Relaxed structures: FeGe

In FeGe, every Ge atom was replaced by Si, Sn or Pb. Each began in the structure of FeGe, and the atoms and the lattice relaxed within its symmetry.

FeGe (P6/mmm), spin-polarized, relaxed in LDA (Quantum ESPRESSO):
{"group": "P6/mmm", "cell": {"a": 4.863, "c": 3.911}, "sites": [["Fe", "3f", 0, 0.5, 0], ["Ge", "1a", 0, 0, 0], ["Ge", "2d", "1/3", "2/3", 0.5]]}

FeSi (P6/mmm), spin-polarized, relaxed in PBEsol (VASP):
{"group": "P6/mmm", "cell": {"a": 4.787, "c": 3.814}, "sites": [["Fe", "3f", 0, 0.5, 0], ["Si", "1a", 0, 0, 0], ["Si", "2d", "1/3", "2/3", 0.5]]}

FeSi (P6/mmm), spin-polarized, relaxed in LDA (Quantum ESPRESSO):
{"group": "P6/mmm", "cell": {"a": 4.752, "c": 3.771}, "sites": [["Fe", "3f", 0, 0.5, 0], ["Si", "1a", 0, 0, 0], ["Si", "2d", "1/3", "2/3", 0.5]]}

FeSn (P6/mmm), spin-polarized, relaxed in LDA (Quantum ESPRESSO):
{"group": "P6/mmm", "cell": {"a": 5.145, "c": 4.303}, "sites": [["Fe", "3f", 0, 0.5, 0], ["Sn", "1a", 0, 0, 0], ["Sn", "2d", "1/3", "2/3", 0.5]]}

FePb (P6/mmm), spin-polarized, relaxed in LDA (Quantum ESPRESSO):
{"group": "P6/mmm", "cell": {"a": 5.306, "c": 4.488}, "sites": [["Fe", "3f", 0, 0.5, 0], ["Pb", "1a", 0, 0, 0], ["Pb", "2d", "1/3", "2/3", 0.5]]}

FeSn (P6/mmm), held on the lattice of FeGe, spin-polarized, relaxed in PBEsol (VASP):
{"group": "P6/mmm", "cell": {"a": 4.9, "c": 3.979}, "sites": [["Fe", "3f", 0, 0.5, 0], ["Sn", "1a", 0, 0, 0], ["Sn", "2d", "1/3", "2/3", 0.5]]}

FeSn (P6/mmm), held on the lattice of FeGe, spin-polarized, relaxed in LDA (Quantum ESPRESSO):
{"group": "P6/mmm", "cell": {"a": 4.863, "c": 3.911}, "sites": [["Fe", "3f", 0, 0.5, 0], ["Sn", "1a", 0, 0, 0], ["Sn", "2d", "1/3", "2/3", 0.5]]}
